Relaxed structures: Tc2P3

One point defect at a time was put into Tc2P3: P vacancy (site 3 of 3); Tc vacancy (6-fold site); C interstitial. The perfect cell has 30 atoms. Its lattice was held, and the atoms relaxed.

Tc2P3 (C2/m), relaxed in r2SCAN:
{"group": "C2/m", "cell": {"a": 12.337, "b": 3.109, "c": 9.012, "beta": 123.94}, "sites": [["P", "4i", 0.0897, 0, 0.8227], ["P", "4i", 0.098, 0.5, 0.1294], ["P", "4i", 0.1105, 0.5, 0.5396], ["Tc", "4i", 0.1338, 0, 0.3548], ["Tc", "4i", 0.2498, 0, 0.1366]]}

Tc2P3 (C2/m), relaxed in PBEsol:
{"group": "C2/m", "cell": {"a": 12.279, "b": 3.069, "c": 8.927, "beta": 123.65}, "sites": [["P", "4i", 0.0869, 0, 0.8211], ["P", "4i", 0.098, 0.5, 0.1284], ["P", "4i", 0.1106, 0.5, 0.5413], ["Tc", "4i", 0.1363, 0, 0.3565], ["Tc", "4i", 0.2494, 0.5, 0.864]]}

A neutral P vacancy (site 3 of 3) in Tc2P3 (C2/m), 30-atom cell, relaxed in r2SCAN:
29
Lattice="-6.1686 -4.6642 0 -6.1686 4.6642 0 -1.1368 4.6642 -7.4766" pbc="T T T"
P -6.885 7.774 -6.648
P -6.722 1.524 -6.496
Tc -4.838 3.109 -6.507
P -6.722 4.695 -6.496
Tc -11.08 4.567 -6.447
Tc -4.911 6.316 -6.447
P -9.264 3.109 -6.13
P -3.144 4.692 -6.147
P -9.312 6.191 -6.147
Tc -7.409 -0.038 -4.794
Tc -7.373 3.109 -4.773
Tc -7.409 6.257 -4.794
P -4.838 -0.009 -4.024
P -11.007 1.564 -4.024
P -4.831 3.109 -4.012
P -8.6 1.549 -3.417
P -2.451 3.109 -3.424
P -8.6 4.669 -3.417
Tc -6.037 1.498 -2.758
Tc -6.037 4.721 -2.758
Tc -6.049 -1.555 -2.638
P -4.116 -1.555 -1.353
P -10.364 -0.05 -1.328
P -4.196 1.604 -1.328
P -6.729 -3.213 -0.959
Tc -8.566 -1.555 -0.989
P -6.729 0.103 -0.959
Tc -2.494 0.095 -0.988
Tc -8.663 1.459 -0.988

A neutral P vacancy (site 3 of 3) in Tc2P3 (C2/m), 30-atom cell, relaxed in PBEsol:
29
Lattice="-6.1396 -4.6037 -0.0252 -6.1396 4.6037 -0.0252 -1.162 4.6037 -7.4362" pbc="T T T"
P -6.883 7.673 -6.658
P -6.714 1.51 -6.491
Tc -4.841 3.069 -6.475
Tc -11.045 4.522 -6.453
P -6.714 4.629 -6.491
Tc -4.905 6.22 -6.428
P -9.226 3.069 -6.121
P -3.121 4.628 -6.119
P -9.26 6.114 -6.144
Tc -7.376 -0.032 -4.787
Tc -7.352 3.069 -4.773
Tc -7.376 6.17 -4.787
P -10.96 1.539 -4.051
P -4.821 -0.004 -4.025
P -4.806 3.069 -4.015
P -8.592 1.53 -3.425
P -2.468 3.069 -3.403
P -8.592 4.609 -3.425
Tc -6.037 1.493 -2.76
Tc -6.037 4.645 -2.76
Tc -6.052 -1.535 -2.655
P -4.136 -1.535 -1.37
P -10.34 -0.043 -1.373
P -4.2 1.577 -1.348
P -6.707 -3.169 -0.974
Tc -8.536 -1.535 -1.017
P -6.707 0.1 -0.974
Tc -2.486 0.074 -0.997
Tc -8.625 1.46 -1.023

A neutral Tc vacancy (6-fold site) in Tc2P3 (C2/m), 30-atom cell, relaxed in r2SCAN:
29
Lattice="-6.1686 -4.6642 0 -6.1686 4.6642 0 -1.1368 4.6642 -7.4766" pbc="T T T"
P -6.701 1.576 -6.489
Tc -4.9 3.158 -6.474
P -6.754 4.664 -6.533
Tc -4.9 6.17 -6.474
P -6.701 7.752 -6.489
P -9.414 3.214 -6.123
P -3.111 4.664 -6.143
P -9.414 6.115 -6.123
Tc -7.364 0 -4.858
Tc -7.446 3.12 -4.83
Tc -7.446 6.209 -4.83
P -4.885 0 -4.067
P -10.993 1.562 -4.039
P -4.825 3.102 -4.039
P -8.64 1.567 -3.447
P -2.472 3.098 -3.447
P -8.619 4.664 -3.422
Tc -6.045 -1.55 -2.645
Tc -6.045 1.55 -2.645
Tc -6.03 4.664 -2.635
P -10.291 0 -1.403
P -4.158 -1.54 -1.335
P -4.158 1.54 -1.335
Tc -8.598 -1.539 -1.015
Tc -2.361 0 -1.018
Tc -8.598 1.539 -1.015
P -6.702 -3.086 -0.933
P -6.765 0 -0.95
P -6.702 3.086 -0.933

A neutral Tc vacancy (6-fold site) in Tc2P3 (C2/m), 30-atom cell, relaxed in PBEsol:
29
Lattice="-6.1396 -4.6037 -0.0252 -6.1396 4.6037 -0.0252 -1.162 4.6037 -7.4362" pbc="T T T"
P -6.597 1.466 -6.543
Tc -4.894 3.137 -6.462
P -6.764 4.604 -6.534
Tc -4.894 6.071 -6.462
P -6.597 7.741 -6.543
P -9.376 3.158 -6.109
P -3.093 4.604 -6.112
P -9.376 6.05 -6.109
Tc -7.327 0 -4.83
Tc -7.415 3.049 -4.832
Tc -7.415 6.158 -4.832
P -4.849 0 -4.126
P -10.948 1.513 -4.065
P -4.809 3.091 -4.04
P -8.629 1.532 -3.444
P -2.489 3.071 -3.419
P -8.554 4.604 -3.437
Tc -6.044 -1.532 -2.696
Tc -6.044 1.532 -2.696
Tc -6.059 4.604 -2.682
P -4.167 -1.515 -1.372
P -4.167 1.515 -1.372
P -10.427 0 -1.14
P -6.693 -3.03 -0.953
Tc -8.565 -1.544 -1.038
P -6.757 0 -0.982
Tc -2.368 0 -1.014
Tc -8.565 1.544 -1.038
P -6.693 3.03 -0.953

A neutral C interstitial in Tc2P3 (C2/m), 30-atom cell, relaxed in r2SCAN:
31
Lattice="-6.1686 -4.6642 0 -6.1686 4.6642 0 -1.1368 4.6642 -7.4766" pbc="T T T"
P -6.836 4.731 -6.609
P -6.725 7.705 -6.602
P -6.644 1.528 -6.473
Tc -11.066 4.491 -6.535
Tc -4.95 3.328 -6.438
Tc -4.861 6.197 -6.405
P -9.268 3.084 -6.165
P -9.439 6.254 -6.162
P -3.08 4.659 -6.126
Tc -7.303 -0.218 -4.875
Tc -7.386 3.252 -4.864
Tc -7.506 6.197 -4.86
P -4.847 -0.052 -4.066
P -4.856 3.15 -4.043
P -11.122 1.568 -3.89
P -8.198 1.485 -3.626
P -2.486 3.074 -3.46
P -8.682 4.647 -3.455
C -9.668 1.199 -2.84
Tc -6.06 1.558 -2.722
Tc -6.132 -1.522 -2.626
Tc -6.173 4.598 -2.632
P -10.2 -0.035 -1.614
P -4.29 -1.407 -1.274
P -4.215 1.525 -1.304
Tc -8.589 -1.733 -1.019
Tc -2.449 0.049 -0.996
P -6.952 0.057 -0.993
Tc -8.624 1.862 -0.951
P -6.745 3.111 -0.964
P -6.682 -3.133 -0.915

A neutral C interstitial in Tc2P3 (C2/m), 30-atom cell, relaxed in PBEsol:
31
Lattice="-6.1396 -4.6037 -0.0252 -6.1396 4.6037 -0.0252 -1.162 4.6037 -7.4362" pbc="T T T"
Tc -11.029 4.447 -6.552
P -6.822 4.675 -6.613
P -6.714 7.594 -6.596
P -6.643 1.511 -6.458
Tc -4.94 3.272 -6.418
Tc -4.853 6.114 -6.384
P -9.225 3.047 -6.159
P -3.06 4.594 -6.097
P -9.394 6.175 -6.145
Tc -7.271 -0.213 -4.868
Tc -7.353 3.214 -4.863
Tc -7.468 6.12 -4.848
P -4.829 -0.053 -4.076
P -4.83 3.116 -4.045
P -11.083 1.549 -3.937
P -8.181 1.472 -3.635
P -8.664 4.586 -3.455
P -2.504 3.046 -3.433
C -9.654 1.198 -2.854
Tc -6.049 1.535 -2.738
Tc -6.171 4.547 -2.652
Tc -6.132 -1.504 -2.645
P -10.196 -0.044 -1.629
P -4.302 -1.394 -1.293
P -4.223 1.498 -1.324
Tc -8.561 -1.709 -1.047
Tc -2.446 0.041 -1.001
P -6.93 0.056 -1.012
Tc -8.603 1.817 -0.986
P -6.722 3.068 -0.983
P -6.658 -3.094 -0.929
